Relaxed structures: Cu2CdGeS2Se2

In Cu2CdGeS2Se2, a fraction x of the Cu atoms was replaced by Ag. Every composition used one cell of 16 atoms with 4 of these sites, and the atoms and the lattice relaxed.

Cu2CdGeS2Se2 (Fmm2), relaxed in HSE06 (VASP):
{"group": "Fmm2", "cell": {"a": 7.966, "b": 8.029, "c": 10.875}, "sites": [["Cd", "4a", 0, 0, 0.7703], ["Cu", "8b", 0.25, 0.25, 0.0004], ["Ge", "4a", 0, 0, 0.2666], ["S", "8d", 0.223, 0, 0.3942], ["Se", "8c", 0, 0.2305, 0.1308]]}

Cu2CdGeS2Se2 (Fmm2), relaxed in PBEsol (GPAW):
{"group": "Fmm2", "cell": {"a": 7.893, "b": 7.919, "c": 10.763}, "sites": [["Cd", "4a", 0, 0, 0.7717], ["Cu", "8b", 0.25, 0.25, 0.4997], ["Ge", "4a", 0, 0, 0.2664], ["S", "8d", 0.2275, 0, 0.3982], ["Se", "8c", 0, 0.2348, 0.1269]]}

Cu3AgCd2Ge2S4Se4 (C2), relaxed in PBEsol (GPAW):
{"group": "C2", "cell": {"a": 8.01, "b": 10.906, "c": 7.948, "beta": 90.37}, "sites": [["Ag", "2b", 0, 0.7531, 0.5], ["Cd", "4c", 0.2456, 0.9786, 0.7519], ["Cu", "2a", 0, 0.2498, 0], ["Cu", "2a", 0, 0.7558, 0], ["Cu", "2b", 0, 0.243, 0.5], ["Ge", "4c", 0.2455, 0.4836, 0.7545], ["S", "4c", 0.2319, 0.3605, 0.5239], ["S", "4c", 0.2496, 0.3502, 0.978], ["Se", "4c", 0.0124, 0.6173, 0.7655], ["Se", "4c", 0.0191, 0.1212, 0.2486]]}

Cu3AgCd2Ge2S4Se4 (C2), relaxed in r2SCAN (VASP):
{"group": "C2", "cell": {"a": 8.076, "b": 10.946, "c": 8.015, "beta": 90.43}, "sites": [["Ag", "2b", 0, 0.7533, 0.5], ["Cd", "4c", 0.2456, 0.9788, 0.7513], ["Cu", "2a", 0, 0.2495, 0], ["Cu", "2a", 0, 0.7564, 0], ["Cu", "2b", 0, 0.2429, 0.5], ["Ge", "4c", 0.2449, 0.4834, 0.7552], ["S", "4c", 0.2306, 0.3622, 0.5278], ["S", "4c", 0.2497, 0.3513, 0.9754], ["Se", "4c", 0.0149, 0.616, 0.7666], ["Se", "4c", 0.0222, 0.1197, 0.2488]]}

CuAgCdGeS2Se2 (C2), relaxed in HSE06 (VASP):
{"group": "C2", "cell": {"a": 8.053, "b": 11.26, "c": 5.716, "beta": 134.27}, "sites": [["Ag", "2b", 0, 0.0014, 0.5], ["Cd", "2a", 0, 0.7685, 0], ["Cu", "2b", 0, 0.4998, 0.5], ["Ge", "2a", 0, 0.2668, 0], ["S", "4c", 0.2069, 0.3869, 0.9685], ["Se", "4c", 0.2441, 0.1387, 0.4578]]}

CuAgCdGeS2Se2 (C2), relaxed in PBEsol (GPAW):
{"group": "C2", "cell": {"a": 7.999, "b": 11.043, "c": 5.667, "beta": 134.25}, "sites": [["Ag", "2b", 0, 0.998, 0.5], ["Cd", "2a", 0, 0.7705, 0], ["Cu", "2b", 0, 0.5008, 0.5], ["Ge", "2a", 0, 0.2663, 0], ["S", "4c", 0.2099, 0.3912, 0.9665], ["Se", "4c", 0.2474, 0.1348, 0.4664]]}

CuAg3Cd2Ge2S4Se4 (C2), relaxed in PBEsol (GPAW):
{"group": "C2", "cell": {"a": 8.16, "b": 11.353, "c": 7.995, "beta": 90.37}, "sites": [["Ag", "2a", 0, 0.2595, 0], ["Ag", "2a", 0, 0.7497, 0], ["Ag", "2b", 0, 0.7373, 0.5], ["Cd", "4c", 0.2466, 0.5195, 0.7471], ["Cu", "2b", 0, 0.252, 0.5], ["Ge", "4c", 0.244, 0.0162, 0.746], ["S", "4c", 0.2314, 0.1425, 0.5233], ["S", "4c", 0.2478, 0.1322, 0.9761], ["Se", "4c", 0.0135, 0.8897, 0.7458], ["Se", "4c", 0.0211, 0.3883, 0.2672]]}

CuAg3Cd2Ge2S4Se4 (C2), relaxed in r2SCAN (VASP):
{"group": "C2", "cell": {"a": 8.225, "b": 11.465, "c": 8.062, "beta": 90.43}, "sites": [["Ag", "2a", 0, 0.2611, 0], ["Ag", "2a", 0, 0.7499, 0], ["Ag", "2b", 0, 0.7359, 0.5], ["Cd", "4c", 0.2462, 0.5188, 0.7469], ["Cu", "2b", 0, 0.252, 0.5], ["Ge", "4c", 0.2428, 0.0168, 0.7456], ["S", "4c", 0.2297, 0.141, 0.5263], ["S", "4c", 0.2476, 0.1296, 0.9729], ["Se", "4c", 0.0159, 0.8914, 0.7454], ["Se", "4c", 0.025, 0.3906, 0.2685]]}
